Relaxed structures: HfVTe4

Sheets with different numbers of (100) layers were taken from layered HfVTe4, stacked as in the bulk. Indices refer to the conventional cell of the ordered crystal (P2/m). On the hexagonal axes of the simpler crystal in which V and Hf aren't told apart, (100) is of the type {0001}. Each sheet stands free in vacuum, and its atoms and in-plane lattice relaxed.

A sheet of HfVTe4 (P2/m), 1 layer, spin-polarized, relaxed in PBE+D3(BJ) (VASP):
6
Lattice="6.4445 0 0 0 3.7521 0 0 0 16.5857" pbc="T T F"
Te 2.092 0 6.473
Te 5.462 1.876 6.552
V 0 0 8.293
Hf 3.222 1.876 8.293
Te 0.982 1.876 10.034
Te 4.352 0 10.112

A sheet of HfVTe4 (P2/m), 2 layers, spin-polarized, relaxed in PBE+D3(BJ) (VASP):
12
Lattice="6.4817 0 0 0 3.7391 0 0 0 23.0135" pbc="T T F"
Te 2.09 0 6.444
Te 5.505 1.87 6.521
Hf 3.256 1.87 8.246
V 6.479 0 8.287
Te 1.006 1.87 9.979
Te 4.379 0 10.064
Te 2.084 0 12.95
Te 5.457 1.87 13.035
V 6.466 0 14.727
Hf 3.207 1.87 14.768
Te 0.958 1.87 16.493
Te 4.373 0 16.569
